Relaxed structures: MoTe2

Biaxial strain was applied to MoTe2 in the (0001) plane. Positive strain is tensile. The atoms and the rest of the lattice relaxed, so that the only stress is the imposed one.

MoTe2 (P63/mmc), relaxed in LDA (GPAW):
{"group": "P6_3/mmc", "cell": {"a": 3.462, "c": 13.723}, "sites": [["Mo", "2c", "1/3", "2/3", 0.25], ["Te", "4f", "1/3", "2/3", 0.6194]]}

MoTe2 (P63/mmc), -2% biaxial strain in the (0001) plane, relaxed in rev-vdW-DF2 (VASP):
{"group": "P6_3/mmc", "cell": {"a": 3.463, "c": 14.213}, "sites": [["Mo", "2c", "1/3", "2/3", 0.25], ["Te", "4f", "1/3", "2/3", 0.6203]]}

MoTe2 (P63/mmc), -2% biaxial strain in the (0001) plane, relaxed in LDA (CP2K):
{"group": "P6_3/mmc", "cell": {"a": 3.444, "c": 14.061}, "sites": [["Mo", "2c", "1/3", "2/3", 0.25], ["Te", "4f", "1/3", "2/3", 0.6204]]}

MoTe2 (P63/mmc), -1% biaxial strain in the (0001) plane, relaxed in rev-vdW-DF2 (VASP):
{"group": "P6_3/mmc", "cell": {"a": 3.499, "c": 14.136}, "sites": [["Mo", "2c", "1/3", "2/3", 0.25], ["Te", "4f", "1/3", "2/3", 0.6206]]}

MoTe2 (P63/mmc), -1% biaxial strain in the (0001) plane, relaxed in LDA (CP2K):
{"group": "P6_3/mmc", "cell": {"a": 3.479, "c": 13.98}, "sites": [["Mo", "2c", "1/3", "2/3", 0.25], ["Te", "4f", "1/3", "2/3", 0.6207]]}

MoTe2 (P63/mmc), +1% biaxial strain in the (0001) plane, relaxed in rev-vdW-DF2 (VASP):
{"group": "P6_3/mmc", "cell": {"a": 3.569, "c": 13.99}, "sites": [["Mo", "2c", "1/3", "2/3", 0.25], ["Te", "4f", "1/3", "2/3", 0.6211]]}

MoTe2 (P63/mmc), +1% biaxial strain in the (0001) plane, relaxed in LDA (CP2K):
{"group": "P6_3/mmc", "cell": {"a": 3.549, "c": 13.822}, "sites": [["Mo", "2c", "1/3", "2/3", 0.25], ["Te", "4f", "1/3", "2/3", 0.6211]]}

MoTe2 (P63/mmc), +2% biaxial strain in the (0001) plane, relaxed in rev-vdW-DF2 (VASP):
{"group": "P6_3/mmc", "cell": {"a": 3.605, "c": 13.917}, "sites": [["Mo", "2c", "1/3", "2/3", 0.25], ["Te", "4f", "1/3", "2/3", 0.6214]]}

MoTe2 (P63/mmc), +2% biaxial strain in the (0001) plane, relaxed in LDA (GPAW):
{"group": "P6_3/mmc", "cell": {"a": 3.532, "c": 13.575}, "sites": [["Mo", "2c", "1/3", "2/3", 0.25], ["Te", "4f", "1/3", "2/3", 0.6199]]}

MoTe2 (P63/mmc), +2% biaxial strain in the (0001) plane, other dimensions held, relaxed in rev-vdW-DF2 (VASP):
{"group": "P6_3/mmc", "cell": {"a": 3.605, "c": 14.065}, "sites": [["Mo", "2c", "1/3", "2/3", 0.25], ["Te", "4f", "1/3", "2/3", 0.6226]]}

MoTe2 (P63/mmc), +2% biaxial strain in the (0001) plane, other dimensions held, relaxed in LDA (CP2K):
{"group": "P6_3/mmc", "cell": {"a": 3.584, "c": 13.9}, "sites": [["Mo", "2c", "1/3", "2/3", 0.25], ["Te", "4f", "1/3", "2/3", 0.6226]]}
